TiTaHfAl5 (P4/mmm)

This crystal was derived from TiTaNbAl5 (P4/mmm; itself made from Ti3Al5 by substitution) by replacing Nb by Hf.

Structure relaxed by r2SCAN in our DFT code. Relaxed separately: the hybrid HSE06 (our DFT code).

Computing times, on virtual CPUs of a shared AMD EPYC server
Method | k-points | One run
r2SCAN (our DFT code) | 10×10×5 | 53 s on 1 CPU
r2SCAN+rVV10 (our DFT code) | 10×10×5 | 38 s on 1 CPU
r2SCAN-L (VASP) | 10×10×5 | not given
HSE06 (our DFT code) | 8×8×4 | 60 s on 4 CPUs
PBEsol+DMFT (w2dynamics) | 10×10×4 | not given
One run is the wall time to compute the 8-atom cell from scratch, at fixed geometry with those k-points, plus any analysis of its bands, orbitals and charges, which differs between methods. DMFT's k-points and times are for primitive cells, which can have fewer atoms, and one run covers its bands and all the iterations of its loop.

The resistivity is only the part that phonons cause in a perfect, ordered crystal, by the Boltzmann equation with harmonic phonons and no thermal expansion. In tests, half of 74 compounds measured 1.1 to 2 times r2SCAN's value, or 1.2 to 2.1 times PBEsol's, in part from their defects. A quarter measured more, carbides often several times as much, and a few about a third less than was computed. Spin-orbit coupling is left out, and can matter with Hf or Ta: in tests with Ta, W, Re, Ir and Pt, leaving it out put the resistivity 4 to 36% low. The mean over directions is the inverse of the mean conductivity, and is near a polycrystal's value. HSE06 tends to make a metal's bands too wide and its moments too large, so a GGA is often nearer to measurement.

Method | Formation energy (eV/atom) | Volume per atom (Å³) | Resistivity from phonons at 300 K (mean over directions), in μΩ cm | Bulk modulus (GPa)
r2SCAN | −0.395 | 16.61 | 17.6 | n/a
HSE06 | −0.392 | 16.65 | n/a | 124

It has no band gap in r2SCAN, and the states at the Fermi level are mainly Ti d and Ta d. It has none in HSE06 either. Dynamical mean-field theory (PBEsol+DMFT in w2dynamics; U = 3.7 eV and J = 0.57 eV on Ti d) describes the paramagnet at 600 K. Such results depend on U and J. The paramagnet is a Fermi liquid. It has a mass enhancement of 1.1 and no large unscreened d moment.

At 0 K, r2SCAN finds no imaginary vibration in a supercell of 144 atoms.

The crystal is tetragonal (P4/mmm). Its primitive cell in JSON:
{"lattice_angstrom": [[3.9784, 0.0, 0.0], [0.0, 3.9784, 0.0], [0.0, 0.0, 8.3941]], "species": ["Al", "Al", "Al", "Al", "Al", "Ti", "Hf", "Ta"], "fractional": [[0.0, 0.5, 0.2464], [0.0, 0.5, 0.7536], [0.5, 0.0, 0.2464], [0.5, 0.0, 0.7536], [0.0, 0.0, 0.0], [0.5, 0.5, 0.0], [0.5, 0.5, 0.5], [0.0, 0.0, 0.5]]}